Orthorhombic HfZr3Si4 from first principles

This crystal was built from HfTi3Si4 (Pmm2; itself made from TiSi by substitution) by replacing Ti by Zr.

How was it computed?
The geometry is from LDA (VASP, 450 eV cutoff) under symmetry constraints. Values from the machine-learned potential MACE-MPA-0 follow a separate relaxation.

Computing times, on virtual CPUs of a shared server
Method | k-points | One run
LDA (VASP) | 10×5×4 | 3.6 min on 6 CPUs
MACE-MPA-0 | n/a | 1.2 s on 1 CPU
One run is the wall time to compute the 16-atom cell from scratch, at fixed geometry with those k-points, plus any analysis of its bands, orbitals and charges, which differs between methods.

A machine-learned potential finds that this structure, once disturbed, distorts and gains at least 373 meV per atom. The density of states is a broadened average over interpolated bands, and can be 20% or more from the value at the Fermi level itself.

Where are the atoms?
Orthorhombic, Pmma (No. 51), with a = 3.849 Å, b = 7.665 Å, c = 9.258 Å
Si 4k (1/4, 0.250, 0.127), 4k (1/4, 0.252, 0.623)
Zr 2f (3/4, 1/2, 0.126), 2e (3/4, 0, 0.125), 2e (1/4, 0, 0.376)
Hf 2f (1/4, 1/2, 0.376)

What does the calculation predict?
Property | LDA | MACE-MPA-0
Formation energy (eV/atom) | −0.617 | −0.539
Volume per atom (Å³) | 17.07 | 18.06
Density of states within 0.4 eV of E_F (states/eV per atom) | 0.50 | n/a

It has no band gap in LDA.

What is known of its stability?
At 0 K, MACE-MPA-0 finds it unstable against strain.